Relaxed structures: SnSe

Biaxial strain was applied to a sheet of SnSe in its plane. Positive strain is tensile. Only the atoms relaxed in the strained cells.

A sheet of SnSe, +2% biaxial strain in its plane, relaxed in PBEsol (VASP):
4
Lattice="4.3233 0 0 0 4.3232 0 0 0 15.7672" pbc="T T F"
Sn 3.243 3.962 6.535
Se 1.081 2.007 6.555
Sn 1.081 1.8 9.232
Se 3.243 4.168 9.212
